Computed properties of SrNi2GaSi (I4mm)

SrNi2GaSi was derived from BaNi2GeSn (I4mm; itself made from CeNi2Ge2 by substitution) by replacing Sn by Si, then replacing Ge by Ga, then replacing Ba by Sr.

How was it computed?
VASP relaxed the cell in PBE, with PBE PAW potentials (Si, Ni, Ga_d, Sr_sv), a 500 eV cutoff, Gaussian smearing of 0.1 eV. A copy was also relaxed with the machine-learned potential PET-OMat-S.

Computing times, on virtual CPUs of a shared server
Method | k-points | One run
PBE (VASP) | 9×9×9 | 50 s on 2 CPUs
PET-OMat-S | n/a | under 1 s on 1 CPU
One run is the wall time to compute the 5-atom cell from scratch, at fixed geometry with those k-points, plus any analysis of its bands, orbitals and charges, which differs between methods.

The density of states is a broadened average over interpolated bands, and can be 20% or more from the value at the Fermi level itself. The properties listed below are for a state with no moment on Ni.

Where are the atoms?
The crystal is tetragonal, I4mm (No. 107), with a = 4.166 Å, c = 10.285 Å. Its sites are Ni 4b (0, 1/2, 0.2565); Ga 2a (0, 0, 0.6378); Si 2a (0, 0, 0.3514); Sr 2a (0, 0, 0.9978).

What does the calculation predict?
Formation energy (eV/atom): PBE gives −0.485, PET-OMat-S gives −0.479
Volume per atom (Å³): PBE gives 17.85, PET-OMat-S gives 17.63
Bulk modulus (GPa): PET-OMat-S gives 63
Density of states at E_F (states/eV per atom): PBE gives 0.61

It has no band gap in PBE, and the states at the Fermi level are mainly Ni d.

What is known of its stability?
At 0 K, PET-OMat-S finds no imaginary vibration in a supercell of 40 atoms.